Relaxed structures: Hf2MoRu

One point defect at a time was put into Hf2MoRu: Hf-on-Ru antisite; Ru-on-Hf antisite; B interstitial. The perfect cell has 32 atoms. Its lattice was held, and the atoms relaxed.

Hf2MoRu (P4/mmm), relaxed in r2SCAN:
{"group": "P4/mmm", "cell": {"a": 3.249, "c": 6.618}, "sites": [["Hf", "2g", 0, 0, 0.2558], ["Mo", "1c", 0.5, 0.5, 0], ["Ru", "1d", 0.5, 0.5, 0.5]]}

Hf2MoRu (P4/mmm), relaxed in PBEsol:
{"group": "P4/mmm", "cell": {"a": 3.227, "c": 6.559}, "sites": [["Hf", "2g", 0, 0, 0.2552], ["Mo", "1c", 0.5, 0.5, 0], ["Ru", "1d", 0.5, 0.5, 0.5]]}

A neutral Hf-on-Ru antisite in Hf2MoRu (P4/mmm), 32-atom cell, relaxed in r2SCAN:
{"group": "I4/mmm", "cell": {"a": 9.191, "c": 13.235}, "sites": [["Hf", "2a", 0, 0, 0], ["Hf", "16n", 0, 0.2476, 0.3775], ["Hf", "16n", 0, 0.2596, 0.1257], ["Mo", "4d", 0, 0.5, 0.25], ["Mo", "4e", 0, 0, 0.2405], ["Mo", "8f", 0.25, 0.25, 0.25], ["Ru", "2b", 0, 0, 0.5], ["Ru", "4c", 0, 0.5, 0], ["Ru", "8h", 0.2487, 0.2487, 0]]}

A neutral Hf-on-Ru antisite in Hf2MoRu (P4/mmm), 32-atom cell, relaxed in PBEsol:
{"group": "I4/mmm", "cell": {"a": 9.129, "c": 13.118}, "sites": [["Hf", "2a", 0, 0, 0], ["Hf", "16n", 0, 0.2476, 0.3774], ["Hf", "16n", 0, 0.2591, 0.1256], ["Mo", "4d", 0, 0.5, 0.25], ["Mo", "4e", 0, 0, 0.2413], ["Mo", "8f", 0.25, 0.25, 0.25], ["Ru", "2b", 0, 0, 0.5], ["Ru", "4c", 0, 0.5, 0], ["Ru", "8h", 0.2491, 0.2491, 0]]}

A neutral Ru-on-Hf antisite in Hf2MoRu (P4/mmm), 32-atom cell, relaxed in r2SCAN:
{"group": "I4mm", "cell": {"a": 9.191, "c": 13.235}, "sites": [["Hf", "2a", 0, 0, 0.3648], ["Hf", "2a", 0, 0, 0.6225], ["Hf", "2a", 0, 0, 0.8664], ["Hf", "4b", 0, 0.5, 0.1301], ["Hf", "4b", 0, 0.5, 0.3748], ["Hf", "8c", 0.2496, 0.2496, 0.3736], ["Hf", "8c", 0.2499, 0.2499, 0.6295], ["Mo", "8d", 0, 0.2405, 0.0043], ["Mo", "8d", 0, 0.2522, 0.4998], ["Ru", "2a", 0, 0, 0.1065], ["Ru", "8d", 0, 0.25, 0.2491], ["Ru", "8d", 0, 0.2504, 0.7512]]}

A neutral Ru-on-Hf antisite in Hf2MoRu (P4/mmm), 32-atom cell, relaxed in PBEsol:
{"group": "I4mm", "cell": {"a": 9.129, "c": 13.118}, "sites": [["Hf", "2a", 0, 0, 0.3654], ["Hf", "2a", 0, 0, 0.6233], ["Hf", "2a", 0, 0, 0.8683], ["Hf", "4b", 0, 0.5, 0.1295], ["Hf", "4b", 0, 0.5, 0.3746], ["Hf", "8c", 0.2496, 0.2496, 0.1292], ["Hf", "8c", 0.2498, 0.2498, 0.3738], ["Mo", "8d", 0, 0.2425, 0.0039], ["Mo", "8d", 0, 0.2519, 0.4998], ["Ru", "2a", 0, 0, 0.1077], ["Ru", "8d", 0, 0.2495, 0.2491], ["Ru", "8d", 0, 0.2504, 0.7511]]}

A neutral B interstitial in Hf2MoRu (P4/mmm), 32-atom cell, relaxed in r2SCAN:
{"group": "I4/mmm", "cell": {"a": 9.191, "c": 13.235}, "sites": [["B", "2a", 0, 0, 0], ["Hf", "4e", 0, 0, 0.1632], ["Hf", "4e", 0, 0, 0.3838], ["Hf", "8g", 0, 0.5, 0.1267], ["Hf", "16m", 0.2496, 0.2496, 0.1271], ["Mo", "8i", 0, 0.2357, 0], ["Mo", "8j", 0, 0.2571, 0.5], ["Ru", "16n", 0, 0.2552, 0.2539]]}

A neutral B interstitial in Hf2MoRu (P4/mmm), 32-atom cell, relaxed in PBEsol:
{"group": "I4/mmm", "cell": {"a": 9.129, "c": 13.118}, "sites": [["B", "2a", 0, 0, 0], ["Hf", "4e", 0, 0, 0.1631], ["Hf", "4e", 0, 0, 0.3833], ["Hf", "8g", 0, 0.5, 0.1265], ["Hf", "16m", 0.2493, 0.2493, 0.127], ["Mo", "8i", 0, 0.2373, 0], ["Mo", "8j", 0, 0.2564, 0.5], ["Ru", "16n", 0, 0.2557, 0.2541]]}
